Relaxed structures: Mg5Zn2In

One point defect at a time was put into Mg5Zn2In: Mg interstitial; O interstitial. The perfect cell has 32 atoms. Its lattice was held, and the atoms relaxed.

Mg5Zn2In (Fmmm), relaxed in r2SCAN:
{"group": "Fmmm", "cell": {"a": 10.077, "b": 10.077, "c": 13.041}, "sites": [["In", "8f", 0.25, 0.25, 0.25], ["Mg", "8e", 0.25, 0.25, 0], ["Mg", "16m", 0, 0.1633, 0.1457], ["Mg", "16n", 0.1636, 0, 0.3543], ["Zn", "8g", 0.1262, 0, 0], ["Zn", "8h", 0, 0.1267, 0.5]]}

Mg5Zn2In (Fmmm), relaxed in PBEsol:
{"group": "Fmmm", "cell": {"a": 10.056, "b": 10.057, "c": 12.986}, "sites": [["In", "8f", 0.25, 0.25, 0.25], ["Mg", "8e", 0.25, 0.25, 0], ["Mg", "16m", 0, 0.1624, 0.1464], ["Mg", "16n", 0.1625, 0, 0.3536], ["Zn", "8g", 0.1271, 0, 0], ["Zn", "8h", 0, 0.1275, 0.5]]}

A neutral Mg interstitial in Mg5Zn2In (Fmmm), 32-atom cell, relaxed in r2SCAN (doubtful: the cell, or its vacuum, may be too small for this result):
33
Lattice="-3.5627 3.5627 -6.5203 -3.5627 3.5627 6.5203 7.1255 7.1255 0" pbc="T T T"
Mg 1.979 8.69 -5.521
Mg -1.258 4.801 -4.568
Mg 0.408 10.261 -3.639
In 0.106 7.201 -3.434
In 3.468 10.563 -3.434
Mg -1.34 2.386 -1.775
Mg 1.157 4.884 -1.775
Mg -2.349 5.893 -1.818
Mg -1.457 8.968 -1.69
Mg 1.701 12.126 -1.69
Mg 2.247 8.422 -1.65
Zn 0.857 2.687 -0.064
Zn 0.57 10.099 -0.128
Zn -0.933 4.476 0.061
Mg -3.532 3.553 0.189
Mg -0.009 7.076 0.189
Zn -4.366 6.196 0.337
Zn 2.691 6.209 0.322
Zn -2.653 7.91 0.337
Zn 4.46 7.978 0.322
Mg 2.018 8.651 1.765
Mg -1.099 2.472 1.985
Mg 1.071 4.642 1.985
Mg -1.09 9.409 1.998
Mg 1.26 11.759 1.998
Mg -2.317 5.86 2.147
In 0.101 7.119 3.458
In 3.55 10.568 3.458
Mg 0.787 9.882 4.607
Mg -1.033 4.576 4.781
Zn 2.626 8.043 4.903
Mg -3.471 3.636 6.468
Mg -0.092 7.014 6.468

A neutral Mg interstitial in Mg5Zn2In (Fmmm), 32-atom cell, relaxed in PBEsol (doubtful: a reported test of magnetic order or of stability may not show what is said of it):
33
Lattice="-3.5553 3.5553 -6.4928 -3.5553 3.5553 6.4928 7.1115 7.1115 0" pbc="T T T"
Mg 1.979 8.669 -5.51
Mg -1.253 4.79 -4.522
Mg 0.414 10.234 -3.628
In 0.11 7.188 -3.417
In 3.46 10.538 -3.417
Mg -1.319 2.39 -1.785
Mg 1.146 4.856 -1.785
Mg -2.353 5.889 -1.8
Mg -1.457 8.951 -1.686
Mg 1.697 12.105 -1.686
Mg 2.247 8.401 -1.643
Zn 0.859 2.677 -0.061
Zn 0.572 10.076 -0.139
Zn -0.936 4.473 0.07
Mg -3.522 3.546 0.184
Mg -0.009 7.058 0.184
Zn -4.367 6.185 0.348
Zn 2.683 6.186 0.317
Zn -2.648 7.904 0.348
Zn 4.462 7.965 0.317
Mg 2.023 8.625 1.754
Mg -1.094 2.466 1.983
Mg 1.07 4.63 1.983
Mg -1.079 9.398 1.992
Mg 1.25 11.727 1.992
Mg -2.328 5.865 2.163
In 0.102 7.106 3.44
In 3.542 10.546 3.44
Mg 0.782 9.866 4.579
Mg -1.034 4.57 4.758
Zn 2.62 8.028 4.861
Mg -3.461 3.632 6.444
Mg -0.096 6.997 6.444

A neutral O interstitial in Mg5Zn2In (Fmmm), 32-atom cell, relaxed in r2SCAN:
{"group": "Amm2", "cell": {"a": 10.077, "b": 10.077, "c": 13.041}, "sites": [["In", "8f", 0.2537, 0.2478, 0.9971], ["Mg", "4c", 0.1517, 0, 0.3977], ["Mg", "4c", 0.1743, 0, 0.1021], ["Mg", "4c", 0.336, 0, 0.8925], ["Mg", "4c", 0.3393, 0, 0.6031], ["Mg", "4d", 0, 0.1495, 0.5901], ["Mg", "4d", 0, 0.1669, 0.8891], ["Mg", "4e", 0.5, 0.1648, 0.1061], ["Mg", "4e", 0.5, 0.1652, 0.3948], ["Mg", "8f", 0.2487, 0.25, 0.2474], ["O", "2a", 0, 0, 0.4925], ["Zn", "4c", 0.1263, 0, 0.749], ["Zn", "4c", 0.3732, 0, 0.2531], ["Zn", "4d", 0, 0.1275, 0.2352], ["Zn", "4e", 0.5, 0.1259, 0.7502]]}

A neutral O interstitial in Mg5Zn2In (Fmmm), 32-atom cell, relaxed in PBEsol:
{"group": "Amm2", "cell": {"a": 10.057, "b": 10.056, "c": 12.986}, "sites": [["In", "8f", 0.2538, 0.248, 0.9971], ["Mg", "4c", 0.1524, 0, 0.3975], ["Mg", "4c", 0.1717, 0, 0.1007], ["Mg", "4c", 0.3377, 0, 0.8932], ["Mg", "4c", 0.339, 0, 0.6022], ["Mg", "4d", 0, 0.1504, 0.5912], ["Mg", "4d", 0, 0.1662, 0.8909], ["Mg", "4e", 0.5, 0.1633, 0.1049], ["Mg", "4e", 0.5, 0.1644, 0.395], ["Mg", "8f", 0.2489, 0.25, 0.7473], ["O", "2a", 0, 0, 0.4931], ["Zn", "4c", 0.1271, 0, 0.7499], ["Zn", "4c", 0.3723, 0, 0.2525], ["Zn", "4d", 0, 0.1284, 0.2359], ["Zn", "4e", 0.5, 0.1267, 0.7492]]}
